Relaxed structures: SiS2

Biaxial strain was applied to SiS2 in the (010) plane. Positive strain is tensile. The atoms and the rest of the lattice relaxed, so that the only stress is the imposed one.

SiS2 (Ibam), -1.5% biaxial strain in the (010) plane, relaxed in HSE06+D3 (VASP):
{"group": "Ibam", "cell": {"a": 5.48, "b": 10.279, "c": 5.451}, "sites": [["S", "8j", 0.2089, 0.112, 0.5], ["Si", "4a", 0, 0, 0.25]]}

SiS2 (Ibam), -1.5% biaxial strain in the (010) plane, relaxed in rev-vdW-DF2 (VASP):
{"group": "Ibam", "cell": {"a": 5.403, "b": 9.62, "c": 5.481}, "sites": [["S", "8j", 0.2178, 0.1197, 0.5], ["Si", "4a", 0, 0, 0.25]]}

SiS2 (Ibam), -1.5% biaxial strain in the (010) plane, relaxed in r2SCAN+D3(BJ) (VASP):
{"group": "Ibam", "cell": {"a": 5.407, "b": 9.729, "c": 5.43}, "sites": [["S", "8j", 0.2149, 0.1178, 0.5], ["Si", "4a", 0, 0, 0.25]]}

SiS2 (Ibam), -1.5% biaxial strain in the (010) plane, relaxed in PBEsol+D3 (GPAW) (doubtful: it relaxed to a cell whose proportions differ from the given one's by over 8%):
{"group": "Ibam", "cell": {"a": 5.346, "b": 9.316, "c": 5.424}, "sites": [["S", "8j", 0.2225, 0.1226, 0.5], ["Si", "4a", 0, 0, 0.25]]}

SiS2 (Ibam), -3% biaxial strain in the (010) plane, relaxed in HSE06+D3 (VASP):
{"group": "Ibam", "cell": {"a": 5.396, "b": 10.394, "c": 5.368}, "sites": [["S", "8j", 0.2124, 0.1121, 0.5], ["Si", "4a", 0, 0, 0.25]]}

SiS2 (Ibam), -3% biaxial strain in the (010) plane, relaxed in rev-vdW-DF2 (VASP):
{"group": "Ibam", "cell": {"a": 5.321, "b": 9.774, "c": 5.397}, "sites": [["S", "8j", 0.2209, 0.1195, 0.5], ["Si", "4a", 0, 0, 0.25]]}

SiS2 (Ibam), -3% biaxial strain in the (010) plane, relaxed in r2SCAN+D3(BJ) (VASP):
{"group": "Ibam", "cell": {"a": 5.325, "b": 9.875, "c": 5.347}, "sites": [["S", "8j", 0.2182, 0.1177, 0.5], ["Si", "4a", 0, 0, 0.25]]}

SiS2 (Ibam), -3% biaxial strain in the (010) plane, relaxed in PBEsol+D3 (GPAW) (doubtful: it relaxed to a cell whose proportions differ from the given one's by over 8%):
{"group": "Ibam", "cell": {"a": 5.264, "b": 9.475, "c": 5.342}, "sites": [["S", "8j", 0.2254, 0.1225, 0.5], ["Si", "4a", 0, 0, 0.25]]}

SiS2 (Ibam), -4.5% biaxial strain in the (010) plane, relaxed in HSE06+D3 (VASP):
{"group": "Ibam", "cell": {"a": 5.313, "b": 10.504, "c": 5.285}, "sites": [["S", "8j", 0.216, 0.1122, 0.5], ["Si", "4a", 0, 0, 0.25]]}

SiS2 (Ibam), -4.5% biaxial strain in the (010) plane, relaxed in rev-vdW-DF2 (VASP):
{"group": "Ibam", "cell": {"a": 5.239, "b": 9.919, "c": 5.314}, "sites": [["S", "8j", 0.2242, 0.1195, 0.5], ["Si", "4a", 0, 0, 0.25]]}

SiS2 (Ibam), -4.5% biaxial strain in the (010) plane, relaxed in r2SCAN+D3(BJ) (VASP):
{"group": "Ibam", "cell": {"a": 5.242, "b": 10.013, "c": 5.264}, "sites": [["S", "8j", 0.2216, 0.1175, 0.5], ["Si", "4a", 0, 0, 0.25]]}

SiS2 (Ibam), -4.5% biaxial strain in the (010) plane, relaxed in PBEsol+D3 (GPAW) (doubtful: it relaxed to a cell whose proportions differ from the given one's by over 8%):
{"group": "Ibam", "cell": {"a": 5.183, "b": 9.626, "c": 5.259}, "sites": [["S", "8j", 0.2287, 0.1224, 0.5], ["Si", "4a", 0, 0, 0.25]]}

SiS2 (Ibam), -4.5% biaxial strain in the (010) plane, other dimensions held, relaxed in HSE06+D3 (VASP):
{"group": "Ibam", "cell": {"a": 5.313, "b": 10.176, "c": 5.285}, "sites": [["S", "8j", 0.2172, 0.115, 0.5], ["Si", "4a", 0, 0, 0.25]]}

SiS2 (Ibam), -4.5% biaxial strain in the (010) plane, other dimensions held, relaxed in rev-vdW-DF2 (VASP) (doubtful: it relaxed to a cell whose proportions differ from the given one's by over 8%):
{"group": "Ibam", "cell": {"a": 5.239, "b": 9.46, "c": 5.314}, "sites": [["S", "8j", 0.2273, 0.1232, 0.5], ["Si", "4a", 0, 0, 0.25]]}

SiS2 (Ibam), -4.5% biaxial strain in the (010) plane, other dimensions held, relaxed in r2SCAN+D3(BJ) (VASP):
{"group": "Ibam", "cell": {"a": 5.242, "b": 9.574, "c": 5.264}, "sites": [["S", "8j", 0.2241, 0.1212, 0.5], ["Si", "4a", 0, 0, 0.25]]}

SiS2 (Ibam), -4.5% biaxial strain in the (010) plane, other dimensions held, relaxed in PBEsol+D3 (GPAW) (doubtful: it relaxed to a cell whose proportions differ from the given one's by over 8%):
{"group": "Ibam", "cell": {"a": 5.183, "b": 9.148, "c": 5.259}, "sites": [["S", "8j", 0.2323, 0.1262, 0.5], ["Si", "4a", 0, 0, 0.25]]}
